Relaxed structures: Y5SbBi4

In Y5SbBi4, every Bi atom was replaced by P or As. Each began in the structure of Y5SbBi4, and the atoms and the lattice relaxed within its symmetry.

Y5SbBi4 (Immm), relaxed in MS-PBEl (VASP):
{"group": "Immm", "cell": {"a": 4.447, "b": 6.291, "c": 22.26}, "sites": [["Bi", "4j", 0, 0.5, 0.199], ["Bi", "4j", 0, 0.5, 0.3999], ["Sb", "2d", 0, 0.5, 0], ["Y", "2a", 0, 0, 0], ["Y", "4i", 0, 0, 0.2005], ["Y", "4i", 0, 0, 0.4023]]}

Y5SbBi4 (Immm), relaxed in HSE06 (our DFT code):
{"group": "Immm", "cell": {"a": 4.44, "b": 6.282, "c": 22.22}, "sites": [["Bi", "4j", 0, 0.5, 0.199], ["Bi", "4j", 0, 0.5, 0.4], ["Sb", "2d", 0, 0.5, 0], ["Y", "2a", 0, 0, 0], ["Y", "4i", 0, 0, 0.2005], ["Y", "4i", 0, 0, 0.4023]]}

Y5SbP4 (Immm), relaxed in PBEsol (our DFT code):
{"group": "Immm", "cell": {"a": 4.006, "b": 5.734, "c": 20.267}, "sites": [["P", "4j", 0, 0.5, 0.2039], ["P", "4j", 0, 0.5, 0.3992], ["Sb", "2d", 0, 0.5, 0], ["Y", "2a", 0, 0, 0], ["Y", "4i", 0, 0, 0.1985], ["Y", "4i", 0, 0, 0.3898]]}

Y5SbP4 (Immm), relaxed in HSE06 (our DFT code):
{"group": "Immm", "cell": {"a": 4.058, "b": 5.802, "c": 20.468}, "sites": [["P", "4j", 0, 0.5, 0.2037], ["P", "4j", 0, 0.5, 0.3988], ["Sb", "2d", 0, 0.5, 0], ["Y", "2a", 0, 0, 0], ["Y", "4i", 0, 0, 0.1984], ["Y", "4i", 0, 0, 0.3902]]}

Y5SbAs4 (Immm), relaxed in PBEsol (our DFT code):
{"group": "Immm", "cell": {"a": 4.103, "b": 5.836, "c": 20.639}, "sites": [["As", "4j", 0, 0.5, 0.2029], ["As", "4j", 0, 0.5, 0.3996], ["Sb", "2d", 0, 0.5, 0], ["Y", "2a", 0, 0, 0], ["Y", "4i", 0, 0, 0.1988], ["Y", "4i", 0, 0, 0.3928]]}

Y5SbAs4 (Immm), relaxed in MS-PBEl (VASP):
{"group": "Immm", "cell": {"a": 4.166, "b": 5.927, "c": 20.944}, "sites": [["As", "4j", 0, 0.5, 0.2028], ["As", "4j", 0, 0.5, 0.3994], ["Sb", "2d", 0, 0.5, 0], ["Y", "2a", 0, 0, 0], ["Y", "4i", 0, 0, 0.1987], ["Y", "4i", 0, 0, 0.3929]]}

Y5SbAs4 (Immm), relaxed in HSE06 (our DFT code):
{"group": "Immm", "cell": {"a": 4.153, "b": 5.906, "c": 20.856}, "sites": [["As", "4j", 0, 0.5, 0.2028], ["As", "4j", 0, 0.5, 0.3993], ["Sb", "2d", 0, 0.5, 0], ["Y", "2a", 0, 0, 0], ["Y", "4i", 0, 0, 0.1988], ["Y", "4i", 0, 0, 0.393]]}
